Relaxed structures: FePd6In

In FePd6In, one In atom in 4 was replaced by Zn, Cd or Tl. All runs used one cell of 32 atoms, in which the atoms and the lattice relaxed.

FePd6In (P4/mmm), spin-polarized, relaxed in PBEsol:
{"group": "P4/mmm", "cell": {"a": 3.906, "c": 7.762}, "sites": [["Fe", "1a", 0, 0, 0], ["In", "1b", 0, 0, 0.5], ["Pd", "1c", 0.5, 0.5, 0], ["Pd", "1d", 0.5, 0.5, 0.5], ["Pd", "4i", 0, 0.5, 0.2376]]}

Zn substituting for In in FePd6In (P4/mmm), 1 in 4, spin-polarized, relaxed in PBEsol:
{"group": "I4/mmm", "cell": {"a": 7.775, "c": 15.485}, "sites": [["Fe", "4d", 0, 0.5, 0.25], ["Fe", "4e", 0, 0, 0.2502], ["In", "2b", 0, 0, 0.5], ["In", "4c", 0, 0.5, 0], ["Pd", "8f", 0.25, 0.25, 0.25], ["Pd", "8h", 0.2448, 0.2448, 0], ["Pd", "16n", 0, 0.2471, 0.1302], ["Pd", "16n", 0, 0.2507, 0.3698], ["Zn", "2a", 0, 0, 0]]}

Zn substituting for In in FePd6In (P4/mmm), 1 in 4, spin-polarized, relaxed in r2SCAN:
{"group": "I4/mmm", "cell": {"a": 7.85, "c": 15.577}, "sites": [["Fe", "4d", 0, 0.5, 0.25], ["Fe", "4e", 0, 0, 0.2503], ["In", "2b", 0, 0, 0.5], ["In", "4c", 0, 0.5, 0], ["Pd", "8f", 0.25, 0.25, 0.25], ["Pd", "8h", 0.2447, 0.2447, 0], ["Pd", "16n", 0, 0.2471, 0.1301], ["Pd", "16n", 0, 0.2507, 0.37], ["Zn", "2a", 0, 0, 0]]}

Cd substituting for In in FePd6In (P4/mmm), 1 in 4, spin-polarized, relaxed in PBEsol:
{"group": "I4/mmm", "cell": {"a": 7.808, "c": 15.515}, "sites": [["Cd", "2a", 0, 0, 0], ["Fe", "4d", 0, 0.5, 0.25], ["Fe", "4e", 0, 0, 0.2493], ["In", "2b", 0, 0, 0.5], ["In", "4c", 0, 0.5, 0], ["Pd", "8f", 0.25, 0.25, 0.25], ["Pd", "8h", 0.2493, 0.2493, 0.5], ["Pd", "16n", 0, 0.2499, 0.3688], ["Pd", "16n", 0, 0.2503, 0.1313]]}

Cd substituting for In in FePd6In (P4/mmm), 1 in 4, spin-polarized, relaxed in r2SCAN:
{"group": "I4/mmm", "cell": {"a": 7.884, "c": 15.613}, "sites": [["Cd", "2a", 0, 0, 0], ["Fe", "4d", 0, 0.5, 0.25], ["Fe", "4e", 0, 0, 0.2492], ["In", "2b", 0, 0, 0.5], ["In", "4c", 0, 0.5, 0], ["Pd", "8f", 0.25, 0.25, 0.25], ["Pd", "8h", 0.249, 0.249, 0.5], ["Pd", "16n", 0, 0.2498, 0.3689], ["Pd", "16n", 0, 0.2506, 0.1313]]}

Tl substituting for In in FePd6In (P4/mmm), 1 in 4, spin-polarized, relaxed in PBEsol:
{"group": "I4/mmm", "cell": {"a": 7.823, "c": 15.547}, "sites": [["Fe", "4d", 0, 0.5, 0.25], ["Fe", "4e", 0, 0, 0.25], ["In", "2b", 0, 0, 0.5], ["In", "4c", 0, 0.5, 0], ["Pd", "8f", 0.25, 0.25, 0.25], ["Pd", "8h", 0.248, 0.248, 0.5], ["Pd", "16n", 0, 0.2497, 0.3685], ["Pd", "16n", 0, 0.2515, 0.1318], ["Tl", "2a", 0, 0, 0]]}

Tl substituting for In in FePd6In (P4/mmm), 1 in 4, spin-polarized, relaxed in r2SCAN:
{"group": "I4/mmm", "cell": {"a": 7.897, "c": 15.656}, "sites": [["Fe", "4d", 0, 0.5, 0.25], ["Fe", "4e", 0, 0, 0.2501], ["In", "2b", 0, 0, 0.5], ["In", "4c", 0, 0.5, 0], ["Pd", "8f", 0.25, 0.25, 0.25], ["Pd", "8h", 0.2476, 0.2476, 0.5], ["Pd", "16n", 0, 0.2496, 0.3686], ["Pd", "16n", 0, 0.2518, 0.1318], ["Tl", "2a", 0, 0, 0]]}
